Relaxed structures: AlGa3P4

Biaxial strain was applied to AlGa3P4 in the (001) plane. Positive strain is tensile. The atoms and the rest of the lattice relaxed, so that the only stress is the imposed one.

AlGa3P4 (P-43m), relaxed in r2SCAN (GPAW):
{"group": "P-43m", "cell": {"a": 5.48}, "sites": [["Al", "1b", 0.5, 0.5, 0.5], ["Ga", "3d", 0, 0, 0.5], ["P", "4e", 0.2507, 0.2507, 0.2507]]}

AlGa3P4 (P-43m), -2.4% biaxial strain in the (001) plane, relaxed in PBEsol (VASP):
{"group": "P-42m", "cell": {"a": 5.315, "c": 5.565}, "sites": [["Al", "1d", 0.5, 0.5, 0], ["Ga", "1a", 0, 0, 0], ["Ga", "2f", 0, 0.5, 0.5], ["P", "4n", 0.2498, 0.2498, 0.7494]]}

AlGa3P4 (P-43m), -2.4% biaxial strain in the (001) plane, relaxed in PBE (GPAW):
{"group": "P-42m", "cell": {"a": 5.403, "c": 5.655}, "sites": [["Al", "1d", 0.5, 0.5, 0], ["Ga", "1a", 0, 0, 0], ["Ga", "2f", 0, 0.5, 0.5], ["P", "4n", 0.2516, 0.2516, 0.7512]]}

AlGa3P4 (P-43m), -2.4% biaxial strain in the (001) plane, relaxed in r2SCAN (GPAW):
{"group": "P-42m", "cell": {"a": 5.349, "c": 5.599}, "sites": [["Al", "1d", 0.5, 0.5, 0], ["Ga", "1a", 0, 0, 0], ["Ga", "2f", 0, 0.5, 0.5], ["P", "4n", 0.2509, 0.2509, 0.7504]]}

AlGa3P4 (P-43m), -1.2% biaxial strain in the (001) plane, relaxed in PBEsol (VASP):
{"group": "P-42m", "cell": {"a": 5.38, "c": 5.505}, "sites": [["Al", "1d", 0.5, 0.5, 0], ["Ga", "1a", 0, 0, 0], ["Ga", "2f", 0, 0.5, 0.5], ["P", "4n", 0.2498, 0.2498, 0.7495]]}

AlGa3P4 (P-43m), -1.2% biaxial strain in the (001) plane, relaxed in PBE (GPAW):
{"group": "P-42m", "cell": {"a": 5.47, "c": 5.595}, "sites": [["Al", "1d", 0.5, 0.5, 0], ["Ga", "1a", 0, 0, 0], ["Ga", "2f", 0, 0.5, 0.5], ["P", "4n", 0.2515, 0.2515, 0.7513]]}

AlGa3P4 (P-43m), -1.2% biaxial strain in the (001) plane, relaxed in r2SCAN (GPAW):
{"group": "P-42m", "cell": {"a": 5.414, "c": 5.54}, "sites": [["Al", "1d", 0.5, 0.5, 0], ["Ga", "1a", 0, 0, 0], ["Ga", "2f", 0, 0.5, 0.5], ["P", "4n", 0.2508, 0.2508, 0.7505]]}

AlGa3P4 (P-43m), +1.2% biaxial strain in the (001) plane, relaxed in PBEsol (VASP):
{"group": "P-42m", "cell": {"a": 5.511, "c": 5.384}, "sites": [["Al", "1d", 0.5, 0.5, 0], ["Ga", "1a", 0, 0, 0], ["Ga", "2f", 0, 0.5, 0.5], ["P", "4n", 0.2497, 0.2497, 0.7499]]}

AlGa3P4 (P-43m), +1.2% biaxial strain in the (001) plane, relaxed in PBE (GPAW):
{"group": "P-42m", "cell": {"a": 5.603, "c": 5.474}, "sites": [["Al", "1d", 0.5, 0.5, 0], ["Ga", "1a", 0, 0, 0], ["Ga", "2f", 0, 0.5, 0.5], ["P", "4n", 0.2514, 0.2514, 0.7516]]}

AlGa3P4 (P-43m), +1.2% biaxial strain in the (001) plane, relaxed in r2SCAN (GPAW):
{"group": "P-42m", "cell": {"a": 5.546, "c": 5.419}, "sites": [["Al", "1d", 0.5, 0.5, 0], ["Ga", "1a", 0, 0, 0], ["Ga", "2f", 0, 0.5, 0.5], ["P", "4n", 0.2506, 0.2506, 0.7508]]}

AlGa3P4 (P-43m), +2.4% biaxial strain in the (001) plane, relaxed in PBEsol (VASP):
{"group": "P-42m", "cell": {"a": 5.576, "c": 5.321}, "sites": [["Al", "1d", 0.5, 0.5, 0], ["Ga", "1a", 0, 0, 0], ["Ga", "2f", 0, 0.5, 0.5], ["P", "4n", 0.2496, 0.2496, 0.7501]]}

AlGa3P4 (P-43m), +2.4% biaxial strain in the (001) plane, relaxed in PBE (GPAW):
{"group": "P-42m", "cell": {"a": 5.669, "c": 5.411}, "sites": [["Al", "1d", 0.5, 0.5, 0], ["Ga", "1a", 0, 0, 0], ["Ga", "2f", 0, 0.5, 0.5], ["P", "4n", 0.2513, 0.2513, 0.7517]]}

AlGa3P4 (P-43m), +2.4% biaxial strain in the (001) plane, relaxed in r2SCAN (GPAW):
{"group": "P-42m", "cell": {"a": 5.612, "c": 5.357}, "sites": [["Al", "1d", 0.5, 0.5, 0], ["Ga", "1a", 0, 0, 0], ["Ga", "2f", 0, 0.5, 0.5], ["P", "4n", 0.2506, 0.2506, 0.751]]}

AlGa3P4 (P-43m), +2.4% biaxial strain in the (001) plane, other dimensions held, relaxed in PBEsol (VASP):
{"group": "P-42m", "cell": {"a": 5.576, "c": 5.446}, "sites": [["Al", "1d", 0.5, 0.5, 0], ["Ga", "1a", 0, 0, 0], ["Ga", "2f", 0, 0.5, 0.5], ["P", "4n", 0.2498, 0.2498, 0.75]]}

AlGa3P4 (P-43m), +2.4% biaxial strain in the (001) plane, other dimensions held, relaxed in PBE (GPAW):
{"group": "P-42m", "cell": {"a": 5.669, "c": 5.536}, "sites": [["Al", "1d", 0.5, 0.5, 0], ["Ga", "1a", 0, 0, 0], ["Ga", "2f", 0, 0.5, 0.5], ["P", "4n", 0.2514, 0.2514, 0.7516]]}

AlGa3P4 (P-43m), +2.4% biaxial strain in the (001) plane, other dimensions held, relaxed in r2SCAN (GPAW):
{"group": "P-42m", "cell": {"a": 5.612, "c": 5.48}, "sites": [["Al", "1d", 0.5, 0.5, 0], ["Ga", "1a", 0, 0, 0], ["Ga", "2f", 0, 0.5, 0.5], ["P", "4n", 0.2506, 0.2506, 0.7508]]}
